Relaxed structures: Ge6SeTe5

Biaxial strain was applied to Ge6SeTe5 in the (001) plane. Positive strain is tensile. Indices refer to the conventional cell of the ordered crystal (Cm). The atoms and the rest of the lattice relaxed, so that the only stress is the imposed one.

Ge6SeTe5 (Cm), relaxed in SCAN (VASP):
{"group": "Cm", "cell": {"a": 7.439, "b": 4.147, "c": 20.333, "beta": 91.25}, "sites": [["Ge", "2a", 0.0032, 0, 0.4958], ["Ge", "2a", 0.0058, 0, 0.0039], ["Ge", "2a", 0.1698, 0.5, 0.6652], ["Ge", "2a", 0.1752, 0.5, 0.1738], ["Ge", "2a", 0.3375, 0, 0.8346], ["Ge", "2a", 0.3378, 0, 0.326], ["Se", "2a", 0.4564, 0.5, 0.2545], ["Te", "2a", 0.1345, 0.5, 0.4146], ["Te", "2a", 0.1371, 0.5, 0.9227], ["Te", "2a", 0.302, 0, 0.5842], ["Te", "2a", 0.3035, 0, 0.0923], ["Te", "2a", 0.4693, 0.5, 0.7534]]}

Ge6SeTe5 (Cm), relaxed in LDA (CP2K):
{"group": "Cm", "cell": {"a": 7.372, "b": 4.104, "c": 20.122, "beta": 91.37}, "sites": [["Ge", "2a", 0.0043, 0, 0.4945], ["Ge", "2a", 0.005, 0, 0.0048], ["Ge", "2a", 0.1704, 0.5, 0.6646], ["Ge", "2a", 0.1755, 0.5, 0.1756], ["Ge", "2a", 0.3373, 0, 0.8347], ["Ge", "2a", 0.3397, 0, 0.324], ["Se", "2a", 0.4601, 0.5, 0.2543], ["Te", "2a", 0.1344, 0.5, 0.4136], ["Te", "2a", 0.1347, 0.5, 0.9236], ["Te", "2a", 0.3011, 0, 0.5838], ["Te", "2a", 0.3015, 0, 0.0938], ["Te", "2a", 0.4677, 0.5, 0.7537]]}

Ge6SeTe5 (Cm), -2% biaxial strain in the (001) plane, relaxed in r2SCAN (VASP):
{"group": "Cm", "cell": {"a": 7.584, "b": 4.068, "c": 20.818, "beta": 93.18}, "sites": [["Ge", "2a", 0.0076, 0, 0.4933], ["Ge", "2a", 0.0094, 0, 0.0021], ["Ge", "2a", 0.1742, 0.5, 0.6629], ["Ge", "2a", 0.179, 0.5, 0.1723], ["Ge", "2a", 0.3408, 0, 0.3239], ["Ge", "2a", 0.341, 0, 0.8325], ["Se", "2a", 0.4532, 0.5, 0.257], ["Te", "2a", 0.1306, 0.5, 0.4161], ["Te", "2a", 0.1327, 0.5, 0.9248], ["Te", "2a", 0.2983, 0, 0.5859], ["Te", "2a", 0.3001, 0, 0.0946], ["Te", "2a", 0.4652, 0.5, 0.7554]]}

Ge6SeTe5 (Cm), -2% biaxial strain in the (001) plane, relaxed in PBEsol (GPAW):
{"group": "Cm", "cell": {"a": 7.181, "b": 4.04, "c": 20.874, "beta": 90.88}, "sites": [["Ge", "2a", 0.1536, 0.5, 0.6606], ["Ge", "2a", 0.1553, 0.5, 0.1707], ["Ge", "2a", 0.3204, 0, 0.8304], ["Ge", "2a", 0.3239, 0, 0.3209], ["Ge", "2a", 0.4879, 0.5, 0.0002], ["Ge", "2a", 0.4881, 0.5, 0.4906], ["Se", "2a", 0.4837, 0.5, 0.2596], ["Te", "2a", 0.1502, 0.5, 0.4177], ["Te", "2a", 0.1508, 0.5, 0.9272], ["Te", "2a", 0.3165, 0, 0.5879], ["Te", "2a", 0.3179, 0, 0.0975], ["Te", "2a", 0.4835, 0.5, 0.7576]]}

Ge6SeTe5 (Cm), -2% biaxial strain in the (001) plane, relaxed in SCAN (VASP):
{"group": "Cm", "cell": {"a": 7.291, "b": 4.064, "c": 21.065, "beta": 91.72}, "sites": [["Ge", "2a", 0.1574, 0.5, 0.6609], ["Ge", "2a", 0.1647, 0.5, 0.1688], ["Ge", "2a", 0.3262, 0, 0.83], ["Ge", "2a", 0.3284, 0, 0.322], ["Ge", "2a", 0.4906, 0.5, 0.4917], ["Ge", "2a", 0.4954, 0.5, 0.999], ["Se", "2a", 0.4741, 0.5, 0.2605], ["Te", "2a", 0.1423, 0.5, 0.4193], ["Te", "2a", 0.1476, 0.5, 0.9265], ["Te", "2a", 0.3106, 0, 0.5886], ["Te", "2a", 0.3154, 0, 0.096], ["Te", "2a", 0.4792, 0.5, 0.7576]]}

Ge6SeTe5 (Cm), -2% biaxial strain in the (001) plane, relaxed in LDA (CP2K):
{"group": "Cm", "cell": {"a": 7.226, "b": 4.022, "c": 20.606, "beta": 91.83}, "sites": [["Ge", "2a", 0.0005, 0, 0.0024], ["Ge", "2a", 0.1651, 0.5, 0.6624], ["Ge", "2a", 0.1695, 0.5, 0.1731], ["Ge", "2a", 0.3324, 0, 0.8324], ["Ge", "2a", 0.3355, 0, 0.3221], ["Ge", "2a", 0.4993, 0.5, 0.4922], ["Se", "2a", 0.4669, 0.5, 0.2568], ["Te", "2a", 0.1387, 0.5, 0.4158], ["Te", "2a", 0.1397, 0.5, 0.9258], ["Te", "2a", 0.3054, 0, 0.5861], ["Te", "2a", 0.3067, 0, 0.096], ["Te", "2a", 0.4724, 0.5, 0.7559]]}

Ge6SeTe5 (Cm), -1% biaxial strain in the (001) plane, relaxed in r2SCAN (VASP):
{"group": "Cm", "cell": {"a": 7.661, "b": 4.109, "c": 20.598, "beta": 92.95}, "sites": [["Ge", "2a", 0.009, 0, 0.4938], ["Ge", "2a", 0.0109, 0, 0.0028], ["Ge", "2a", 0.1755, 0.5, 0.6635], ["Ge", "2a", 0.181, 0.5, 0.1731], ["Ge", "2a", 0.3421, 0, 0.3244], ["Ge", "2a", 0.3427, 0, 0.8333], ["Se", "2a", 0.4514, 0.5, 0.2563], ["Te", "2a", 0.1292, 0.5, 0.4154], ["Te", "2a", 0.1313, 0.5, 0.9243], ["Te", "2a", 0.2967, 0, 0.5852], ["Te", "2a", 0.2986, 0, 0.0941], ["Te", "2a", 0.4636, 0.5, 0.7548]]}

Ge6SeTe5 (Cm), -1% biaxial strain in the (001) plane, relaxed in PBEsol (GPAW):
{"group": "Cm", "cell": {"a": 7.255, "b": 4.081, "c": 20.366, "beta": 91.09}, "sites": [["Ge", "2a", 0.0002, 0, 0.4945], ["Ge", "2a", 0.0013, 0, 0.0043], ["Ge", "2a", 0.1662, 0.5, 0.6645], ["Ge", "2a", 0.1708, 0.5, 0.1749], ["Ge", "2a", 0.3333, 0, 0.8344], ["Ge", "2a", 0.3355, 0, 0.3243], ["Se", "2a", 0.4651, 0.5, 0.2547], ["Te", "2a", 0.1384, 0.5, 0.4141], ["Te", "2a", 0.1388, 0.5, 0.9236], ["Te", "2a", 0.305, 0, 0.5841], ["Te", "2a", 0.3057, 0, 0.0937], ["Te", "2a", 0.4717, 0.5, 0.7539]]}

Ge6SeTe5 (Cm), -1% biaxial strain in the (001) plane, relaxed in SCAN (VASP):
{"group": "Cm", "cell": {"a": 7.365, "b": 4.106, "c": 20.524, "beta": 91.51}, "sites": [["Ge", "2a", 0.0013, 0, 0.495], ["Ge", "2a", 0.0038, 0, 0.003], ["Ge", "2a", 0.1674, 0.5, 0.6643], ["Ge", "2a", 0.1736, 0.5, 0.1729], ["Ge", "2a", 0.335, 0, 0.8337], ["Ge", "2a", 0.3365, 0, 0.3253], ["Se", "2a", 0.4598, 0.5, 0.2556], ["Te", "2a", 0.1365, 0.5, 0.4155], ["Te", "2a", 0.1384, 0.5, 0.9234], ["Te", "2a", 0.3036, 0, 0.585], ["Te", "2a", 0.3055, 0, 0.0931], ["Te", "2a", 0.4706, 0.5, 0.7543]]}

Ge6SeTe5 (Cm), -1% biaxial strain in the (001) plane, relaxed in LDA (CP2K):
{"group": "Cm", "cell": {"a": 7.3, "b": 4.063, "c": 20.309, "beta": 91.51}, "sites": [["Ge", "2a", 0.0028, 0, 0.4939], ["Ge", "2a", 0.0036, 0, 0.0041], ["Ge", "2a", 0.1689, 0.5, 0.664], ["Ge", "2a", 0.1736, 0.5, 0.1749], ["Ge", "2a", 0.3359, 0, 0.8341], ["Ge", "2a", 0.3383, 0, 0.3236], ["Se", "2a", 0.462, 0.5, 0.255], ["Te", "2a", 0.1358, 0.5, 0.4142], ["Te", "2a", 0.1362, 0.5, 0.9242], ["Te", "2a", 0.3025, 0, 0.5844], ["Te", "2a", 0.303, 0, 0.0944], ["Te", "2a", 0.4692, 0.5, 0.7543]]}

Ge6SeTe5 (Cm), +1% biaxial strain in the (001) plane, relaxed in r2SCAN (VASP):
{"group": "Cm", "cell": {"a": 7.815, "b": 4.192, "c": 20.243, "beta": 92.69}, "sites": [["Ge", "2a", 0.0109, 0, 0.4945], ["Ge", "2a", 0.014, 0, 0.0037], ["Ge", "2a", 0.1778, 0.5, 0.6643], ["Ge", "2a", 0.1844, 0.5, 0.174], ["Ge", "2a", 0.344, 0, 0.3247], ["Ge", "2a", 0.3453, 0, 0.8341], ["Se", "2a", 0.4488, 0.5, 0.2555], ["Te", "2a", 0.1262, 0.5, 0.4146], ["Te", "2a", 0.1291, 0.5, 0.9236], ["Te", "2a", 0.2938, 0, 0.5845], ["Te", "2a", 0.2968, 0, 0.0935], ["Te", "2a", 0.461, 0.5, 0.7541]]}

Ge6SeTe5 (Cm), +1% biaxial strain in the (001) plane, relaxed in PBEsol (GPAW):
{"group": "Cm", "cell": {"a": 7.401, "b": 4.163, "c": 20.019, "beta": 90.87}, "sites": [["Ge", "2a", 0.0031, 0, 0.4953], ["Ge", "2a", 0.0037, 0, 0.0051], ["Ge", "2a", 0.1691, 0.5, 0.6653], ["Ge", "2a", 0.1743, 0.5, 0.1758], ["Ge", "2a", 0.3359, 0, 0.8352], ["Ge", "2a", 0.3387, 0, 0.3249], ["Se", "2a", 0.4614, 0.5, 0.2538], ["Te", "2a", 0.1358, 0.5, 0.4133], ["Te", "2a", 0.1359, 0.5, 0.9228], ["Te", "2a", 0.3024, 0, 0.5834], ["Te", "2a", 0.3026, 0, 0.0929], ["Te", "2a", 0.469, 0.5, 0.7531]]}

Ge6SeTe5 (Cm), +1% biaxial strain in the (001) plane, relaxed in SCAN (VASP):
{"group": "Cm", "cell": {"a": 7.514, "b": 4.189, "c": 20.179, "beta": 91.15}, "sites": [["Ge", "2a", 0.0046, 0, 0.4962], ["Ge", "2a", 0.0069, 0, 0.0042], ["Ge", "2a", 0.1712, 0.5, 0.6655], ["Ge", "2a", 0.1775, 0.5, 0.1742], ["Ge", "2a", 0.3384, 0, 0.8348], ["Ge", "2a", 0.3391, 0, 0.3262], ["Se", "2a", 0.4551, 0.5, 0.2542], ["Te", "2a", 0.1331, 0.5, 0.4144], ["Te", "2a", 0.1352, 0.5, 0.9223], ["Te", "2a", 0.3008, 0, 0.5839], ["Te", "2a", 0.3022, 0, 0.092], ["Te", "2a", 0.4679, 0.5, 0.7531]]}

Ge6SeTe5 (Cm), +1% biaxial strain in the (001) plane, relaxed in LDA (CP2K):
{"group": "Cm", "cell": {"a": 7.447, "b": 4.145, "c": 19.957, "beta": 91.29}, "sites": [["Ge", "2a", 0.0055, 0, 0.4947], ["Ge", "2a", 0.0061, 0, 0.0051], ["Ge", "2a", 0.1716, 0.5, 0.6649], ["Ge", "2a", 0.1771, 0.5, 0.1759], ["Ge", "2a", 0.3385, 0, 0.835], ["Ge", "2a", 0.341, 0, 0.3241], ["Se", "2a", 0.4587, 0.5, 0.254], ["Te", "2a", 0.1332, 0.5, 0.4133], ["Te", "2a", 0.1336, 0.5, 0.9234], ["Te", "2a", 0.2999, 0, 0.5836], ["Te", "2a", 0.3003, 0, 0.0936], ["Te", "2a", 0.4666, 0.5, 0.7535]]}

Ge6SeTe5 (Cm), +2% biaxial strain in the (001) plane, relaxed in r2SCAN (VASP):
{"group": "Cm", "cell": {"a": 7.892, "b": 4.234, "c": 20.088, "beta": 92.63}, "sites": [["Ge", "2a", 0.0119, 0, 0.4947], ["Ge", "2a", 0.015, 0, 0.0039], ["Ge", "2a", 0.1791, 0.5, 0.6645], ["Ge", "2a", 0.1857, 0.5, 0.1742], ["Ge", "2a", 0.3451, 0, 0.3246], ["Ge", "2a", 0.3467, 0, 0.8342], ["Se", "2a", 0.4475, 0.5, 0.2553], ["Te", "2a", 0.1246, 0.5, 0.4144], ["Te", "2a", 0.1281, 0.5, 0.9236], ["Te", "2a", 0.2926, 0, 0.5843], ["Te", "2a", 0.2958, 0, 0.0933], ["Te", "2a", 0.46, 0.5, 0.754]]}

Ge6SeTe5 (Cm), +2% biaxial strain in the (001) plane, relaxed in PBEsol (GPAW):
{"group": "Cm", "cell": {"a": 7.474, "b": 4.204, "c": 19.853, "beta": 90.81}, "sites": [["Ge", "2a", 0.0042, 0, 0.4955], ["Ge", "2a", 0.0049, 0, 0.0053], ["Ge", "2a", 0.1704, 0.5, 0.6654], ["Ge", "2a", 0.1759, 0.5, 0.176], ["Ge", "2a", 0.3372, 0, 0.8354], ["Ge", "2a", 0.34, 0, 0.3249], ["Se", "2a", 0.4598, 0.5, 0.2536], ["Te", "2a", 0.1346, 0.5, 0.4132], ["Te", "2a", 0.1347, 0.5, 0.9227], ["Te", "2a", 0.3012, 0, 0.5832], ["Te", "2a", 0.3014, 0, 0.0928], ["Te", "2a", 0.4677, 0.5, 0.753]]}

Ge6SeTe5 (Cm), +2% biaxial strain in the (001) plane, relaxed in SCAN (VASP):
{"group": "Cm", "cell": {"a": 7.588, "b": 4.23, "c": 20.033, "beta": 91.03}, "sites": [["Ge", "2a", 0.006, 0, 0.4964], ["Ge", "2a", 0.0078, 0, 0.0044], ["Ge", "2a", 0.1724, 0.5, 0.6657], ["Ge", "2a", 0.1798, 0.5, 0.1746], ["Ge", "2a", 0.3394, 0, 0.835], ["Ge", "2a", 0.3408, 0, 0.3264], ["Se", "2a", 0.4542, 0.5, 0.2541], ["Te", "2a", 0.132, 0.5, 0.4142], ["Te", "2a", 0.1333, 0.5, 0.922], ["Te", "2a", 0.2995, 0, 0.5837], ["Te", "2a", 0.3007, 0, 0.0917], ["Te", "2a", 0.4664, 0.5, 0.7528]]}

Ge6SeTe5 (Cm), +2% biaxial strain in the (001) plane, relaxed in LDA (CP2K):
{"group": "Cm", "cell": {"a": 7.521, "b": 4.186, "c": 19.792, "beta": 91.21}, "sites": [["Ge", "2a", 0.0065, 0, 0.4949], ["Ge", "2a", 0.0073, 0, 0.0053], ["Ge", "2a", 0.1727, 0.5, 0.6651], ["Ge", "2a", 0.1786, 0.5, 0.1762], ["Ge", "2a", 0.3397, 0, 0.8352], ["Ge", "2a", 0.3424, 0, 0.3241], ["Se", "2a", 0.4571, 0.5, 0.2538], ["Te", "2a", 0.132, 0.5, 0.4131], ["Te", "2a", 0.1324, 0.5, 0.9232], ["Te", "2a", 0.2987, 0, 0.5833], ["Te", "2a", 0.2991, 0, 0.0934], ["Te", "2a", 0.4654, 0.5, 0.7533]]}

Ge6SeTe5 (Cm), +2% biaxial strain in the (001) plane, other dimensions held, relaxed in r2SCAN (VASP):
{"group": "Cm", "cell": {"a": 7.893, "b": 4.234, "c": 20.416, "beta": 92.81}, "sites": [["Ge", "2a", 0.0123, 0, 0.4943], ["Ge", "2a", 0.0155, 0, 0.0034], ["Ge", "2a", 0.1796, 0.5, 0.6641], ["Ge", "2a", 0.1861, 0.5, 0.1736], ["Ge", "2a", 0.3448, 0, 0.3245], ["Ge", "2a", 0.3474, 0, 0.8338], ["Se", "2a", 0.4466, 0.5, 0.2558], ["Te", "2a", 0.1243, 0.5, 0.4149], ["Te", "2a", 0.1278, 0.5, 0.9239], ["Te", "2a", 0.2922, 0, 0.5847], ["Te", "2a", 0.2956, 0, 0.0936], ["Te", "2a", 0.4597, 0.5, 0.7544]]}

Ge6SeTe5 (Cm), +2% biaxial strain in the (001) plane, other dimensions held, relaxed in PBEsol (GPAW):
{"group": "Cm", "cell": {"a": 7.474, "b": 4.204, "c": 20.183, "beta": 91.0}, "sites": [["Ge", "2a", 0.0045, 0, 0.4953], ["Ge", "2a", 0.0057, 0, 0.0048], ["Ge", "2a", 0.1707, 0.5, 0.6651], ["Ge", "2a", 0.1768, 0.5, 0.1753], ["Ge", "2a", 0.3378, 0, 0.835], ["Ge", "2a", 0.34, 0, 0.3249], ["Se", "2a", 0.4589, 0.5, 0.2541], ["Te", "2a", 0.1338, 0.5, 0.4137], ["Te", "2a", 0.1345, 0.5, 0.9229], ["Te", "2a", 0.3006, 0, 0.5837], ["Te", "2a", 0.3014, 0, 0.0929], ["Te", "2a", 0.4673, 0.5, 0.7533]]}

Ge6SeTe5 (Cm), +2% biaxial strain in the (001) plane, other dimensions held, relaxed in SCAN (VASP):
{"group": "Cm", "cell": {"a": 7.588, "b": 4.23, "c": 20.335, "beta": 91.29}, "sites": [["Ge", "2a", 0.0058, 0, 0.4961], ["Ge", "2a", 0.0088, 0, 0.0038], ["Ge", "2a", 0.1729, 0.5, 0.6653], ["Ge", "2a", 0.1802, 0.5, 0.1737], ["Ge", "2a", 0.34, 0, 0.3261], ["Ge", "2a", 0.3408, 0, 0.8345], ["Se", "2a", 0.4526, 0.5, 0.2547], ["Te", "2a", 0.1308, 0.5, 0.4148], ["Te", "2a", 0.1338, 0.5, 0.9225], ["Te", "2a", 0.2989, 0, 0.5843], ["Te", "2a", 0.301, 0, 0.092], ["Te", "2a", 0.4665, 0.5, 0.7533]]}

Ge6SeTe5 (Cm), +2% biaxial strain in the (001) plane, other dimensions held, relaxed in LDA (CP2K):
{"group": "Cm", "cell": {"a": 7.521, "b": 4.186, "c": 20.122, "beta": 91.39}, "sites": [["Ge", "2a", 0.0067, 0, 0.4946], ["Ge", "2a", 0.0079, 0, 0.0048], ["Ge", "2a", 0.1731, 0.5, 0.6647], ["Ge", "2a", 0.1793, 0.5, 0.1755], ["Ge", "2a", 0.3401, 0, 0.8347], ["Ge", "2a", 0.3424, 0, 0.324], ["Se", "2a", 0.4566, 0.5, 0.2543], ["Te", "2a", 0.1314, 0.5, 0.4137], ["Te", "2a", 0.1322, 0.5, 0.9235], ["Te", "2a", 0.2982, 0, 0.5838], ["Te", "2a", 0.2992, 0, 0.0936], ["Te", "2a", 0.465, 0.5, 0.7537]]}
